Relaxed structures: LuPt2Si2

One point defect at a time was put into LuPt2Si2: Pt vacancy (5-fold site); Lu interstitial. The perfect cell has 30 atoms. Its lattice was held, and the atoms relaxed.

LuPt2Si2 (P4/nmm), relaxed in r2SCAN:
{"group": "P4/nmm", "origin": 2, "cell": {"a": 4.092, "c": 9.995}, "sites": [["Lu", "2c", 0.25, 0.25, 0.7497], ["Pt", "2a", 0.25, 0.75, 0], ["Pt", "2c", 0.25, 0.25, 0.3723], ["Si", "2b", 0.25, 0.75, 0.5], ["Si", "2c", 0.25, 0.25, 0.1369]]}

LuPt2Si2 (P4/nmm), relaxed in PBEsol:
{"group": "P4/nmm", "origin": 2, "cell": {"a": 4.069, "c": 9.978}, "sites": [["Lu", "2c", 0.25, 0.25, 0.7495], ["Pt", "2a", 0.25, 0.75, 0], ["Pt", "2c", 0.25, 0.25, 0.3721], ["Si", "2b", 0.25, 0.75, 0.5], ["Si", "2c", 0.25, 0.25, 0.1374]]}

A neutral Pt vacancy (5-fold site) in LuPt2Si2 (P4/nmm), 30-atom cell, relaxed in r2SCAN:
{"group": "Cmm2", "cell": {"a": 5.787, "b": 17.361, "c": 9.995}, "sites": [["Lu", "2a", 0, 0, 0.2462], ["Lu", "2b", 0, 0.5, 0.748], ["Lu", "4e", 0, 0.167, 0.7448], ["Lu", "4e", 0, 0.3333, 0.2535], ["Pt", "2b", 0, 0.5, 0.3738], ["Pt", "4c", 0.25, 0.25, 0.9999], ["Pt", "4e", 0, 0.1635, 0.3733], ["Pt", "4e", 0, 0.3393, 0.6203], ["Pt", "8f", 0.2497, 0.0827, 0.9961], ["Si", "2a", 0, 0, 0.8491], ["Si", "2b", 0, 0.5, 0.1361], ["Si", "4c", 0.25, 0.25, 0.4979], ["Si", "4e", 0, 0.1662, 0.1366], ["Si", "4e", 0, 0.3318, 0.8602], ["Si", "8f", 0.2179, 0.0725, 0.5153]]}

A neutral Pt vacancy (5-fold site) in LuPt2Si2 (P4/nmm), 30-atom cell, relaxed in PBEsol:
{"group": "Cmm2", "cell": {"a": 5.755, "b": 17.265, "c": 9.978}, "sites": [["Lu", "2a", 0, 0, 0.2462], ["Lu", "2b", 0, 0.5, 0.7477], ["Lu", "4e", 0, 0.1675, 0.745], ["Lu", "4e", 0, 0.3332, 0.253], ["Pt", "2b", 0, 0.5, 0.3752], ["Pt", "4c", 0.25, 0.25, 0.0009], ["Pt", "4e", 0, 0.163, 0.3736], ["Pt", "4e", 0, 0.339, 0.6205], ["Pt", "8f", 0.2491, 0.0824, 0.9948], ["Si", "2a", 0, 0, 0.842], ["Si", "2b", 0, 0.5, 0.1371], ["Si", "4c", 0.25, 0.25, 0.4976], ["Si", "4e", 0, 0.1658, 0.1372], ["Si", "4e", 0, 0.3317, 0.8597], ["Si", "8f", 0.2184, 0.0726, 0.5173]]}

A neutral Lu interstitial in LuPt2Si2 (P4/nmm), 30-atom cell, relaxed in r2SCAN:
31
Lattice="4.092 4.092 0 -4.092 8.1841 0 0 0 9.9951" pbc="T T T"
Si 0 6.138 1.108
Si -0.103 2.133 1.336
Si 0.103 10.143 1.336
Lu -2.046 4.092 2.28
Lu 2.008 4.57 2.345
Lu -2.008 7.706 2.345
Pt 2.046 2.046 2.406
Pt 0 6.138 3.493
Pt -0.235 2.069 3.759
Pt 0.235 10.208 3.759
Si 2.046 2.046 4.84
Si 0 0 4.93
Si -0.082 4.161 4.877
Si 0.082 8.116 4.877
Si -1.887 6.081 4.972
Si 1.887 6.196 4.972
Pt 1.979 4.077 6.071
Pt -1.979 8.199 6.071
Pt -2.046 4.092 6.244
Lu -0.047 2.036 7.168
Lu 0.047 10.24 7.168
Lu 0 6.138 7.459
Si 2.082 4.315 8.362
Si -2.082 7.961 8.362
Si -2.046 4.092 8.538
Lu 2.046 2.046 9.695
Pt 0 0 9.763
Pt 0.051 4.065 9.818
Pt -2.065 6.105 9.827
Pt 2.065 6.172 9.827
Pt -0.051 8.211 9.818

A neutral Lu interstitial in LuPt2Si2 (P4/nmm), 30-atom cell, relaxed in PBEsol:
31
Lattice="4.0693 4.0693 0 -4.0693 8.1387 0 0 0 9.9781" pbc="T T T"
Si 0 6.104 1.112
Si -0.104 2.126 1.328
Si 0.104 10.082 1.328
Lu -2.035 4.069 2.287
Lu 1.995 4.548 2.337
Lu -1.995 7.66 2.337
Pt 2.035 2.035 2.398
Pt 0 6.104 3.489
Pt -0.232 2.052 3.742
Pt 0.232 10.156 3.742
Si 2.035 2.035 4.826
Si 0 0 4.926
Si -0.076 4.13 4.868
Si 0.076 8.078 4.868
Si -1.881 6.059 4.969
Si 1.881 6.149 4.969
Pt 1.972 4.044 6.072
Pt -1.972 8.164 6.072
Pt -2.035 4.069 6.226
Lu -0.044 2.027 7.163
Lu 0.044 10.182 7.163
Lu 0 6.104 7.434
Si 2.075 4.295 8.352
Si -2.075 7.913 8.352
Si -2.035 4.069 8.513
Lu 2.035 2.035 9.675
Pt 0 0 9.767
Pt 0.052 4.049 9.795
Pt -2.055 6.065 9.812
Pt 2.055 6.143 9.812
Pt -0.052 8.159 9.795
